Relaxed structures: MnCo3Ga4

Superlattices of MnCo3Ga4 and MnCo3Al4 were built with (001) interfaces. Each has n planes of Ga and then n of Al, and n was varied. Each stands free: its atoms and lattice relaxed, so the two kinds of layer share one in-plane lattice. The two pure crystals are given unstrained, in the same structure.

MnCo3Ga4 (P4/mmm), spin-polarized, relaxed in BEEF-vdW (VASP):
{"group": "P4/mmm", "cell": {"a": 2.838, "c": 12.38}, "sites": [["Co", "1b", 0, 0, 0.5], ["Co", "2g", 0, 0, 0.2608], ["Ga", "2h", 0.5, 0.5, 0.1384], ["Ga", "2h", 0.5, 0.5, 0.3798], ["Mn", "1a", 0, 0, 0]]}

MnCo3Ga4 (P4/mmm), spin-polarized, relaxed in LDA (GPAW):
{"group": "P4/mmm", "cell": {"a": 2.797, "c": 11.749}, "sites": [["Co", "1b", 0, 0, 0.5], ["Co", "2g", 0, 0, 0.2563], ["Ga", "2h", 0.5, 0.5, 0.1337], ["Ga", "2h", 0.5, 0.5, 0.3777], ["Mn", "1a", 0, 0, 0]]}

MnCo3Ga4 (P4/mmm), spin-polarized, relaxed in MS2 (GPAW) (doubtful):
{"group": "P4/mmm", "cell": {"a": 2.799, "c": 12.258}, "sites": [["Co", "1b", 0, 0, 0.5], ["Co", "2g", 0, 0, 0.2595], ["Ga", "2h", 0.5, 0.5, 0.1384], ["Ga", "2h", 0.5, 0.5, 0.3789], ["Mn", "1a", 0, 0, 0]]}

MnCo3Al2Ga2 (P4mm), 2 + 2 superlattice, spin-polarized, relaxed in BEEF-vdW (VASP):
{"group": "P4mm", "cell": {"a": 2.834, "c": 12.188}, "sites": [["Al", "1b", 0.5, 0.5, 0.1402], ["Al", "1b", 0.5, 0.5, 0.3776], ["Co", "1a", 0, 0, 0.2596], ["Co", "1a", 0, 0, 0.4975], ["Co", "1a", 0, 0, 0.7398], ["Ga", "1b", 0.5, 0.5, 0.6187], ["Ga", "1b", 0.5, 0.5, 0.8644], ["Mn", "1a", 0, 0, 0.0021]]}

MnCo3Al2Ga2 (P4mm), 2 + 2 superlattice, spin-polarized, relaxed in LDA (GPAW):
{"group": "P4mm", "cell": {"a": 2.805, "c": 11.55}, "sites": [["Al", "1b", 0.5, 0.5, 0.1349], ["Al", "1b", 0.5, 0.5, 0.3766], ["Co", "1a", 0, 0, 0.256], ["Co", "1a", 0, 0, 0.499], ["Co", "1a", 0, 0, 0.7442], ["Ga", "1b", 0.5, 0.5, 0.6214], ["Ga", "1b", 0.5, 0.5, 0.868], ["Mn", "1a", 0, 0, 0.9998]]}

MnCo3Al2Ga2 (P4mm), 2 + 2 superlattice, spin-polarized, relaxed in MS2 (GPAW) (doubtful):
{"group": "P4mm", "cell": {"a": 2.799, "c": 12.114}, "sites": [["Al", "1b", 0.5, 0.5, 0.1402], ["Al", "1b", 0.5, 0.5, 0.3783], ["Co", "1a", 0, 0, 0.2599], ["Co", "1a", 0, 0, 0.4976], ["Co", "1a", 0, 0, 0.74], ["Ga", "1b", 0.5, 0.5, 0.6195], ["Ga", "1b", 0.5, 0.5, 0.863], ["Mn", "1a", 0, 0, 0.0015]]}

MnCo3Al4 (P4/mmm), spin-polarized, relaxed in LDA (GPAW):
{"group": "P4/mmm", "cell": {"a": 2.797, "c": 11.498}, "sites": [["Al", "2h", 0.5, 0.5, 0.1341], ["Al", "2h", 0.5, 0.5, 0.3778], ["Co", "1b", 0, 0, 0.5], ["Co", "2g", 0, 0, 0.2562], ["Mn", "1a", 0, 0, 0]]}
